Relaxed structures: HgSO4

Sheets with different numbers of (010) layers were taken from layered HgSO4, stacked as in the bulk. Each sheet stands free in vacuum, and its atoms and in-plane lattice relaxed.

HgSO4 (Pmn21), relaxed in PBE+D3(BJ):
{"group": "Pmn2_1", "cell": {"a": 6.616, "b": 4.86, "c": 4.912}, "sites": [["Hg", "2a", 0, 0.8178, 0.245], ["O", "2a", 0, 0.2849, 0.0348], ["O", "2a", 0, 0.6235, 0.6792], ["O", "4b", 0.1785, 0.1833, 0.601], ["S", "2a", 0, 0.3217, 0.7347]]}

A sheet of HgSO4 (Pmn21), 1 layer, relaxed in PBE+D3(BJ):
12
Lattice="6.3694 0 0 0 5.0545 0 0 0 16.3319" pbc="T T F"
O 2.015 4.365 6.305
O 4.354 4.365 6.305
Hg 0 4.067 6.902
O 3.185 2.338 7.116
S 3.185 3.813 7.108
O 0 1.798 7.827
O 3.185 4.325 8.505
S 0 1.286 9.224
O 0 4.865 9.216
Hg 3.185 1.54 9.43
O 1.169 1.838 10.027
O 5.2 1.838 10.027

A sheet of HgSO4 (Pmn21), 2 layers, relaxed in PBE+D3(BJ):
24
Lattice="6.453 0 0 0 5.0472 0 0 0 21.3808" pbc="T T F"
O 2.055 4.302 6.494
O 4.398 4.302 6.494
Hg 0 4.041 6.956
O 3.226 2.262 7.291
S 3.226 3.727 7.29
O 0 1.7 7.708
O 3.226 4.233 8.691
S 0 1.413 9.17
O 0 4.983 9.351
Hg 3.226 1.285 9.68
O 1.172 2.068 9.861
O 5.281 2.068 9.861
O 2.055 4.591 11.52
O 4.398 4.591 11.52
Hg 0 3.808 11.701
O 3.226 2.46 12.03
S 3.226 3.937 12.211
O 0 1.709 12.69
O 3.226 4.224 13.673
S 0 1.203 14.091
O 0 4.786 14.089
Hg 3.226 1.518 14.424
O 1.171 1.778 14.887
O 5.282 1.778 14.887
